Relaxed structures: Al2AsSb

One point defect at a time was put into Al2AsSb: Sb-on-As antisite; Sb-on-Al antisite (next to 3 As and 1 Sb); Sb vacancy. The perfect cell has 28 atoms. Its lattice was held, and the atoms relaxed.

A neutral Sb-on-As antisite in Al2AsSb (R3m), 28-atom cell, relaxed in PBE (VASP):
{"group": "R3", "cell": {"a": 11.192, "c": 20.77}, "sites": [["Al", "3a", 0, 0, 0.1272], ["Al", "3a", 0, 0, 0.6303], ["Al", "9b", 0.0457, 0.2386, 0.297], ["Al", "9b", 0.0486, 0.238, 0.7866], ["Al", "9b", 0.1325, 0.7175, 0.6285], ["Al", "9b", 0.1438, 0.7142, 0.1182], ["As", "9b", 0.0452, 0.2347, 0.667], ["As", "9b", 0.1435, 0.7111, 0.9988], ["Sb", "3a", 0, 0, 0.5006], ["Sb", "3a", 0, 0, 0.9999], ["Sb", "9b", 0.0489, 0.2418, 0.1684], ["Sb", "9b", 0.1416, 0.7155, 0.4997]]}
